Relaxed structures: Au4PbSiSb4

In Au4PbSiSb4, every Pb atom was replaced by Ge or Sn. Each began in the structure of Au4PbSiSb4, and the atoms and the lattice relaxed within its symmetry.

Au4GeSiSb4 (Amm2), held on the lattice of Au4PbSiSb4, relaxed in PBEsol (GPAW):
{"group": "Amm2", "cell": {"a": 14.099, "b": 3.104, "c": 11.398}, "sites": [["Au", "2a", 0, 0, 0.7987], ["Au", "2b", 0.5, 0, 0.1137], ["Au", "4c", 0.3524, 0, 0.9246], ["Ge", "2b", 0.5, 0, 0.3475], ["Sb", "4c", 0.1386, 0, 0.9723], ["Sb", "4c", 0.3121, 0, 0.1778], ["Si", "2a", 0, 0, 0.5906]]}
